Crystal record: NaLiHfF6 (P312)

This crystal was modelled from Li2TiF6 (P-31m) by replacing 50% of the Li by Na in an ordered pattern, then replacing Ti by Hf.

How was it computed?
Our DFT code relaxed the cell in r2SCAN, with our DFT code's soft PAW datasets, plane waves to 500 eV, Gaussian smearing of 0.02 eV. That geometry also served for G0W0@r2SCAN (VASP). A copy was also relaxed with PBEsol (our DFT code).

Computing times, on virtual CPUs of a shared Intel Xeon server
Method | k-points | One run
r2SCAN (our DFT code) | 6×6×6 | 54 s on 1 CPU
PBEsol (our DFT code) | 6×6×6 | 59 s on 1 CPU
rSCAN (GPAW) | 6×6×6 | not given
mTASK (VASP) | 6×6×6 | not given
HSE06 (our DFT code) | 3×3×3 | 45 s on 1 CPU
DD-r2SCANH (our DFT code) | 3×3×3 | 91 s on 1 CPU
G0W0@r2SCAN (VASP) | 4×4×4 | not given
QSGW (VASP) | 2×2×2 | not given
G0W0+BSE (VASP) | 4×4×4 | not given
One run is the wall time to compute the 9-atom cell from scratch, at fixed geometry with those k-points, plus any analysis of its bands, orbitals and charges, which differs between methods. One run of DD-r2SCANH (our DFT code) leaves out the run for its permittivity. The time of a method with +BSE in its name includes its semilocal bands and screening, but not the run whose gap it borrows.

The G0W0@r2SCAN gap is rough, as its basis and k-mesh aren't fully converged.

Where are the atoms?
The crystal is trigonal (P312). Its primitive cell in POSCAR format:
NaLiHfF6
1.0
0 4.4948 2.5951
0 -4.4948 2.5951
4.7272 0 0
Na Li F Hf
1 1 6 1
Direct
0.3333 0.6667 0
0.6667 0.3333 0
0.3265 0.0255 0.2517
0.699 0.0255 0.7483
0.9745 0.301 0.2517
0.9745 0.6735 0.7483
0.699 0.6735 0.2517
0.3265 0.301 0.7483
0 0 0.5

Na has 6 F at 2.23 Å; Li has 6 F at 2.07 Å; Hf has 6 F at 2.01 Å.

What is known of its stability?
At 0 K, r2SCAN finds no imaginary vibration at the zone centre.

What does the calculation predict?
Property | r2SCAN | G0W0@r2SCAN | PBEsol
Band gap (eV) | 8.46 | 11.85 | 7.68
Formation energy (eV/atom) | −3.668 | n/a | −3.396
Volume per atom (Å³) | 12.25 | n/a | 12.45
Mean static permittivity | 7.8 | n/a | 8.8
Bulk modulus (GPa) | n/a | n/a | 50
Long-wavelength refractive index | 1.45 | n/a | 1.48

In r2SCAN the valence edge is mainly F p. QSGW tends to overestimate gaps. The self-consistent QSGW in the program VASP gives a band gap of 13.56 eV. Excitons were added by the Bethe-Salpeter equation (G0W0+BSE, in VASP), on PBEsol bands moved rigidly to the gap of G0W0@r2SCAN. In tests, such excitons' binding energies lay up to 35% above those of published calculations. The ions are held still. In a polar crystal their screening weakens the real binding, at times severalfold if it is well under 1 eV. The equation's k-mesh and limited bands can put its refractive index 5% off, or 10% near the absorption edge. Too narrow a borrowed gap puts the excitons too low by as much, and an index too high. In G0W0+BSE, the lowest direct exciton's binding energy is 3.59 eV, the lowest bright exciton's energy is 8.96 eV and the mean refractive index at 589 nm is 1.48. The binding energy counts from the smallest direct gap, and that exciton is dark or weak.